Relaxed structures: ZnSO4

The amount of As in ZnSO4 was varied, by putting it in place of one O atom (site 2 of 3) in cells of 48 and 24 atoms. In each cell the atoms and the lattice relaxed.

ZnSO4 (Pnma), relaxed in r2SCAN (VASP):
{"group": "Pnma", "cell": {"a": 8.611, "b": 6.667, "c": 4.757}, "sites": [["O", "4c", 0.1263, 0.75, 0.2318], ["O", "4c", 0.1474, 0.25, 0.0462], ["O", "8d", 0.125, 0.5667, 0.6655], ["S", "4c", 0.1785, 0.75, 0.5282], ["Zn", "4a", 0, 0, 0]]}

As substituting for O (site 2 of 3) in ZnSO4 (Pnma), 3.12% As, spin-polarized, relaxed in r2SCAN (VASP):
48
Lattice="-0.0347 6.882 4.7884 -0.0347 -6.882 4.7884 8.7862 0 -0.0615" pbc="T T T"
O 3.237 0.563 0.889
O 5.246 -1.721 1.323
O 7.607 0.515 1.404
S 7.19 1.694 2.143
O 5.687 1.762 2.143
Zn 4.21 -3.47 2.534
Zn 4.21 0.029 2.534
S 1.538 -1.721 2.6
O 3.05 -1.721 2.823
O 1.032 -2.942 3.249
O 1.032 -0.499 3.249
O 1.404 3.923 3.168
O 7.682 -5.048 3.541
O 7.682 1.607 3.541
O 3.282 -5.108 3.577
O 3.282 1.667 3.577
O 5.488 -2.948 3.968
O 5.488 -0.493 3.968
O 5.041 3.929 4.047
As 7.686 5.162 4.093
O 7.465 -1.721 4.515
Zn -0.016 3.111 4.542
S 5.978 -1.721 4.594
S 5.55 5.162 4.677
Zn 0.061 -3.336 4.915
Zn 0.061 -0.105 4.915
O 1.276 -5.092 4.99
S 2.79 -5.119 4.964
O 1.276 1.651 4.99
S 2.79 1.678 4.964
O 3.216 -3.884 5.622
O 3.216 0.443 5.622
O 3.203 2.878 5.677
O 1.021 -1.721 5.933
O 5.554 -1.721 6.03
O 1.208 5.162 5.975
O 7.572 2.926 6.192
O 7.651 -3.937 6.325
O 7.651 0.496 6.325
O 5.652 1.679 6.931
S 7.155 1.747 6.931
Zn 4.494 -3.39 7.001
Zn 4.494 -0.051 7.001
O 3.192 -1.721 7.093
S 1.721 -1.721 7.275
O 1.369 -0.482 7.956
O 5.007 -0.488 8.836
Zn -0.051 0.33 9.33

As substituting for O (site 2 of 3) in ZnSO4 (Pnma), 3.12% As, spin-polarized, relaxed in PBEsol (VASP):
48
Lattice="-0.0389 6.9084 4.8103 -0.0389 -6.9084 4.8103 8.7796 0 -0.0694" pbc="T T T"
O 3.246 0.564 0.88
O 1.235 -1.727 1.196
O 5.207 -1.727 1.318
O 7.596 0.536 1.383
S 7.181 1.721 2.134
O 5.67 1.789 2.139
Zn 4.166 -3.474 2.548
Zn 4.166 0.02 2.548
S 1.514 -1.727 2.621
O 3.038 -1.727 2.856
O 1.392 3.932 3.181
O 1.006 -2.959 3.27
O 1.006 -0.495 3.27
O 7.678 -5.076 3.539
O 7.678 1.622 3.539
O 3.275 -5.095 3.599
O 3.275 1.64 3.599
O 5.478 -2.966 3.957
O 5.478 -0.488 3.957
O 5.061 3.937 4.049
As 7.722 5.181 4.156
O 7.462 -1.727 4.517
Zn -0.032 3.095 4.549
S 5.966 -1.727 4.584
S 5.556 5.181 4.695
O 1.262 -5.099 5.027
S 2.788 -5.122 4.997
Zn 0.076 -3.332 4.961
Zn 0.076 -0.122 4.961
O 1.262 1.645 5.027
S 2.788 1.668 4.997
O 3.205 -3.885 5.676
O 3.205 0.43 5.676
O 3.207 2.89 5.69
O 1.023 -1.727 5.954
O 5.533 -1.727 6.033
O 7.557 2.918 6.194
O 7.638 -3.92 6.344
O 7.638 0.466 6.344
O 5.631 1.665 6.949
S 7.142 1.734 6.944
Zn 4.527 -3.378 7.012
Zn 4.527 -0.076 7.012
O 3.198 -1.727 7.146
S 1.715 -1.727 7.318
O 1.353 -0.478 7.992
O 5.022 -0.483 8.859
Zn -0.071 0.359 9.359

As substituting for O (site 2 of 3) in ZnSO4 (Pnma), 6.25% As, spin-polarized, relaxed in r2SCAN (VASP):
24
Lattice="0.0205 0 -4.7163 0 -7.1821 0 -8.9092 0 0.0342" pbc="T T T"
O -7.572 -5.387 -4.565
S -6.072 -5.387 -4.425
O -5.712 -6.598 -3.702
O -5.712 -4.175 -3.702
O -1.171 -6.604 -3.386
O -1.171 -4.169 -3.386
O -7.904 -1.796 -3.275
O -3.172 -1.796 -3.289
S -1.595 -5.387 -2.692
O -3.081 -5.387 -2.524
O -5.591 -1.796 -2.424
Zn -4.611 -7.117 -2.18
Zn -4.611 -3.656 -2.18
S -7.062 -1.796 -2.092
O -0.947 -5.387 -1.332
O -7.255 -3.03 -1.295
O -7.255 -0.561 -1.295
O -5.452 -5.387 -1.048
As -1.132 -1.796 -0.953
O -3.797 -3.033 -0.538
O -3.797 -0.558 -0.538
Zn -8.882 -6.98 -0.288
Zn -8.882 -3.794 -0.288
S -3.157 -1.796 -0.035

As substituting for O (site 2 of 3) in ZnSO4 (Pnma), 6.25% As, spin-polarized, relaxed in PBEsol (VASP):
24
Lattice="-0.0047 0 -4.7171 0 -7.251 0 -8.8463 0 -0.013" pbc="T T T"
O -7.57 -5.438 -4.598
S -6.07 -5.438 -4.415
O -5.719 -6.66 -3.683
O -5.719 -4.217 -3.683
O -1.208 -6.669 -3.483
O -1.208 -4.208 -3.483
O -3.101 -1.813 -3.33
O -7.948 -1.813 -3.152
S -1.604 -5.438 -2.776
O -3.086 -5.438 -2.541
O -5.551 -1.813 -2.483
Zn -4.623 -7.165 -2.158
Zn -4.623 -3.711 -2.158
S -6.999 -1.813 -2.043
O -0.886 -5.438 -1.433
O -7.129 -3.055 -1.219
O -7.129 -0.571 -1.219
As -1.112 -1.813 -1.12
O -5.387 -5.438 -1.034
O -3.782 -3.062 -0.557
O -3.782 -0.564 -0.557
Zn -0.007 -7.043 -0.41
Zn -0.007 -3.833 -0.41
S -3.109 -1.813 -0.085
